Orthorhombic Ca2Mg2SnGe from first principles

Ca2Mg2SnGe was derived from CaMgSn (P4/nmm) by replacing 50% of the Sn by Ge in an ordered pattern.

The geometry is from r2SCAN (our DFT code, 500 eV cutoff) under symmetry constraints. Values from the hybrid HSE06 (our DFT code), PBEsol (our DFT code) and the machine-learned potential MACE-MPA-0 follow a separate relaxation.

Computing times, on virtual CPUs of a shared AMD EPYC server
Method | k-points | One run
r2SCAN (our DFT code) | 6×6×6 | 2.2 min on 1 CPU
r2SCAN (VASP) | 6×6×6 | not given
PBEsol (our DFT code) | 6×6×6 | 82 s on 1 CPU
r2SCAN+SOC (our DFT code) | 6×6×6 | 72 s on 4 CPUs
SCAN+rVV10 (VASP) | 6×6×6 | not given
HSE06 (our DFT code) | 6×6×6 | 49 s on 12 CPUs
MACE-MPA-0 | n/a | under 1 s on 1 CPU
One run is the wall time to compute the 12-atom cell from scratch, at fixed geometry with those k-points, plus any analysis of its bands, orbitals and charges, which differs between methods.

Property | r2SCAN | HSE06 | PBEsol | MACE-MPA-0
Band gap (eV) | 0.22 | 0.29 | 0.00 | n/a
Formation energy (eV/atom) | −0.617 | −0.576 | −0.562 | −0.538
Volume per atom (Å³) | 25.60 | 25.78 | 25.06 | 25.64
Bulk modulus (GPa) | n/a | 45 | 45 | 42
Shear modulus (GPa) | n/a | 34 | 30 | 27
Debye temperature from elasticity (K) | n/a | 348 | 330 | 311

At 0 K, r2SCAN finds no imaginary vibration at the zone centre. Its r2SCAN energy of mixing from CaMgSn and CaMgGe in the P4/nmm structure is +15 meV/atom.

data_Ca2Mg2SnGe
_symmetry_space_group_name_H-M 'Imma'
_symmetry_Int_Tables_number 74
_cell_length_a 6.377
_cell_length_b 6.408
_cell_length_c 15.033
_cell_angle_alpha 90
_cell_angle_beta 90
_cell_angle_gamma 90
loop_
_atom_site_label
_atom_site_fract_x
_atom_site_fract_y
_atom_site_fract_z
Mg1 0.25 0.0092 0.25
Ca1 0 0.25 0.5759
Ca2 0 0.25 0.0812
Ge1 0 0.25 0.3649
Sn1 0 0.75 0.1296